Mn2FeGe (F-43m)

This crystal was built from Mn2CoGe (F-43m) by replacing Co by Fe.

Method
Structure relaxed by PBEsol in the program Quantum ESPRESSO. Relaxed separately: the machine-learned potential MACE-MPA-0 and r2SCAN (VASP).

Computing times, on virtual CPUs of a shared Intel Xeon server
Method | k-points | One run
PBEsol (Quantum ESPRESSO) | 12×12×12 | 73 s on 6 CPUs
r2SCAN (VASP) | 12×12×12 | not given
MACE-MPA-0 | n/a | under 1 s on 1 CPU
One run is the wall time to compute the 4-atom cell from scratch, at fixed geometry with those k-points, plus any analysis of its bands, orbitals and charges, which differs between methods.

The formation energy's elemental references include antiferromagnetic fcc Mn. The density of states is a broadened average over interpolated bands, and can be 20% or more from the value at the Fermi level itself. The spins were started parallel, and another order may lie lower. A review of the runs doubts the spin moment per atom, density of states and volume per atom from r2SCAN (VASP), as the run may have ended in a false, metastable or unconverged electronic or spin state.

Structure
The crystal is cubic (F-43m). Its primitive cell in POSCAR format:
Mn2FeGe
1.0
0 2.8179 2.8179
2.8179 0 2.8179
2.8179 2.8179 0
Mn Fe Ge
2 1 1
Direct
0 0 0
0.75 0.75 0.75
0.5 0.5 0.5
0.25 0.25 0.25

Stability
At 0 K, MACE-MPA-0 finds no imaginary vibration in a supercell of 32 atoms.

Properties
Formation energy (eV/atom): MACE-MPA-0 gives −0.096
Spin moment per atom (μB): r2SCAN gives 2.04
Volume per atom (Å³): MACE-MPA-0 gives 11.84
Bulk modulus (GPa): MACE-MPA-0 gives 138
Density of states within 0.4 eV of E_F (states/eV per atom): r2SCAN gives 0.73

Experiment
A sample of this composition has been made, with a cell that fits P63/mmc (Aryal et al., 2021).